Relaxed structures: GeBi4Te7

A uniaxial stress strained GeBi4Te7 along [11-20]. Positive strain is tensile. The atoms and the rest of the lattice relaxed, so that the only stress is the imposed one.

GeBi4Te7 (P-3m1), relaxed in optB86b-vdW (VASP):
{"group": "P-3m1", "cell": {"a": 4.383, "c": 23.993}, "sites": [["Bi", "2d", "1/3", "2/3", 0.1553], ["Bi", "2d", "1/3", "2/3", 0.4145], ["Ge", "1a", 0, 0, 0], ["Te", "1b", 0, 0, 0.5], ["Te", "2c", 0, 0, 0.2285], ["Te", "2d", "1/3", "2/3", 0.6587], ["Te", "2d", "1/3", "2/3", 0.931]]}

GeBi4Te7 (P-3m1), -0.8% uniaxial strain along [11-20], relaxed in r2SCAN+rVV10 (our DFT code):
{"group": "C2/m", "cell": {"a": 7.563, "b": 4.324, "c": 24.492, "beta": 90.29}, "sites": [["Bi", "4i", 0.1668, 0.5, 0.4159], ["Bi", "4i", 0.1668, 0.5, 0.1523], ["Ge", "2a", 0, 0, 0], ["Te", "2c", 0, 0, 0.5], ["Te", "4i", 0.0003, 0, 0.2232], ["Te", "4i", 0.1665, 0.5, 0.9328], ["Te", "4i", 0.1667, 0.5, 0.6551]]}

GeBi4Te7 (P-3m1), -0.8% uniaxial strain along [11-20], relaxed in rVV10 (our DFT code):
{"group": "C2/m", "cell": {"a": 7.737, "b": 4.423, "c": 24.321, "beta": 90.28}, "sites": [["Bi", "4i", 0.1667, 0.5, 0.4142], ["Bi", "4i", 0.1669, 0.5, 0.1562], ["Ge", "2a", 0, 0, 0], ["Te", "2c", 0, 0, 0.5], ["Te", "4i", 0.0003, 0, 0.2286], ["Te", "4i", 0.1664, 0.5, 0.9306], ["Te", "4i", 0.1667, 0.5, 0.6582]]}

GeBi4Te7 (P-3m1), -0.8% uniaxial strain along [11-20], relaxed in optB86b-vdW (VASP):
{"group": "C2/m", "cell": {"a": 7.606, "b": 4.348, "c": 24.079, "beta": 90.28}, "sites": [["Bi", "4i", 0.1667, 0.5, 0.4146], ["Bi", "4i", 0.1669, 0.5, 0.1552], ["Ge", "2a", 0, 0, 0], ["Te", "2c", 0, 0, 0.5], ["Te", "4i", 0.0003, 0, 0.2284], ["Te", "4i", 0.1665, 0.5, 0.931], ["Te", "4i", 0.1666, 0.5, 0.6586]]}

GeBi4Te7 (P-3m1), -1.6% uniaxial strain along [11-20], relaxed in r2SCAN+rVV10 (our DFT code):
{"group": "C2/m", "cell": {"a": 7.577, "b": 4.289, "c": 24.575, "beta": 90.57}, "sites": [["Bi", "4i", 0.1669, 0.5, 0.1522], ["Bi", "4i", 0.1669, 0.5, 0.4159], ["Ge", "2a", 0, 0, 0], ["Te", "2c", 0, 0, 0.5], ["Te", "4i", 0.0005, 0, 0.2231], ["Te", "4i", 0.1662, 0.5, 0.9329], ["Te", "4i", 0.1666, 0.5, 0.655]]}

GeBi4Te7 (P-3m1), -1.6% uniaxial strain along [11-20], relaxed in rVV10 (our DFT code):
{"group": "C2/m", "cell": {"a": 7.75, "b": 4.388, "c": 24.405, "beta": 90.55}, "sites": [["Bi", "4i", 0.1667, 0.5, 0.4143], ["Bi", "4i", 0.1672, 0.5, 0.1562], ["Ge", "2a", 0, 0, 0], ["Te", "2c", 0, 0, 0.5], ["Te", "4i", 0.0006, 0, 0.2285], ["Te", "4i", 0.1662, 0.5, 0.9306], ["Te", "4i", 0.1666, 0.5, 0.6582]]}

GeBi4Te7 (P-3m1), -1.6% uniaxial strain along [11-20], relaxed in optB86b-vdW (VASP):
{"group": "C2/m", "cell": {"a": 7.619, "b": 4.313, "c": 24.163, "beta": 90.57}, "sites": [["Bi", "4i", 0.1668, 0.5, 0.4146], ["Bi", "4i", 0.167, 0.5, 0.1552], ["Ge", "2a", 0, 0, 0], ["Te", "2c", 0, 0, 0.5], ["Te", "4i", 0.0005, 0, 0.2283], ["Te", "4i", 0.1663, 0.5, 0.9311], ["Te", "4i", 0.1667, 0.5, 0.6586]]}

GeBi4Te7 (P-3m1), -2.4% uniaxial strain along [11-20], relaxed in r2SCAN+rVV10 (our DFT code):
{"group": "C2/m", "cell": {"a": 7.59, "b": 4.254, "c": 24.659, "beta": 90.85}, "sites": [["Bi", "4i", 0.1668, 0.5, 0.1521], ["Bi", "4i", 0.1671, 0.5, 0.416], ["Ge", "2a", 0, 0, 0], ["Te", "2c", 0, 0, 0.5], ["Te", "4i", 0.0006, 0, 0.2231], ["Te", "4i", 0.1661, 0.5, 0.9329], ["Te", "4i", 0.1666, 0.5, 0.655]]}

GeBi4Te7 (P-3m1), -2.4% uniaxial strain along [11-20], relaxed in rVV10 (our DFT code):
{"group": "C2/m", "cell": {"a": 7.765, "b": 4.352, "c": 24.487, "beta": 90.83}, "sites": [["Bi", "4i", 0.1669, 0.5, 0.4143], ["Bi", "4i", 0.1673, 0.5, 0.156], ["Ge", "2a", 0, 0, 0], ["Te", "2c", 0, 0, 0.5], ["Te", "4i", 0.0008, 0, 0.2284], ["Te", "4i", 0.166, 0.5, 0.9307], ["Te", "4i", 0.1666, 0.5, 0.6582]]}

GeBi4Te7 (P-3m1), -2.4% uniaxial strain along [11-20], relaxed in optB86b-vdW (VASP):
{"group": "C2/m", "cell": {"a": 7.633, "b": 4.278, "c": 24.248, "beta": 90.86}, "sites": [["Bi", "4i", 0.1668, 0.5, 0.4147], ["Bi", "4i", 0.1672, 0.5, 0.1551], ["Ge", "2a", 0, 0, 0], ["Te", "2c", 0, 0, 0.5], ["Te", "4i", 0.0007, 0, 0.2282], ["Te", "4i", 0.1662, 0.5, 0.9311], ["Te", "4i", 0.1667, 0.5, 0.6586]]}

GeBi4Te7 (P-3m1), -2.4% uniaxial strain along [11-20], relaxed in LDA (CP2K):
{"group": "C2/m", "cell": {"a": 7.546, "b": 4.23, "c": 23.692, "beta": 90.81}, "sites": [["Bi", "4i", 0.1669, 0.5, 0.4141], ["Bi", "4i", 0.1672, 0.5, 0.1557], ["Ge", "2a", 0, 0, 0], ["Te", "2c", 0, 0, 0.5], ["Te", "4i", 0.0007, 0, 0.2297], ["Te", "4i", 0.1661, 0.5, 0.9315], ["Te", "4i", 0.1665, 0.5, 0.6601]]}

GeBi4Te7 (P-3m1), -2.4% uniaxial strain along [11-20], other dimensions held, relaxed in r2SCAN+rVV10 (our DFT code):
{"group": "C2/m", "cell": {"a": 7.55, "b": 4.254, "c": 24.408, "beta": 90.0}, "sites": [["Bi", "4i", 0.1629, 0.5, 0.153], ["Bi", "4i", 0.1691, 0.5, 0.4154], ["Ge", "2a", 0, 0, 0], ["Te", "2c", 0, 0, 0.5], ["Te", "4i", 0.0055, 0, 0.7753], ["Te", "4i", 0.1622, 0.5, 0.6563], ["Te", "4i", 0.1678, 0.5, 0.9326]]}

GeBi4Te7 (P-3m1), -2.4% uniaxial strain along [11-20], other dimensions held, relaxed in rVV10 (our DFT code):
{"group": "C2/m", "cell": {"a": 7.723, "b": 4.352, "c": 24.238, "beta": 90.0}, "sites": [["Bi", "4i", 0.1648, 0.5, 0.1566], ["Bi", "4i", 0.1681, 0.5, 0.4139], ["Ge", "2a", 0, 0, 0], ["Te", "2c", 0, 0, 0.5], ["Te", "4i", 0.0036, 0, 0.7703], ["Te", "4i", 0.1633, 0.5, 0.6593], ["Te", "4i", 0.1671, 0.5, 0.9305]]}

GeBi4Te7 (P-3m1), -2.4% uniaxial strain along [11-20], other dimensions held, relaxed in optB86b-vdW (VASP):
{"group": "C2/m", "cell": {"a": 7.592, "b": 4.278, "c": 23.996, "beta": 90.0}, "sites": [["Bi", "4i", 0.1641, 0.5, 0.1557], ["Bi", "4i", 0.1683, 0.5, 0.4142], ["Ge", "2a", 0, 0, 0], ["Te", "2c", 0, 0, 0.5], ["Te", "4i", 0.0043, 0, 0.7703], ["Te", "4i", 0.163, 0.5, 0.6598], ["Te", "4i", 0.1675, 0.5, 0.9309]]}
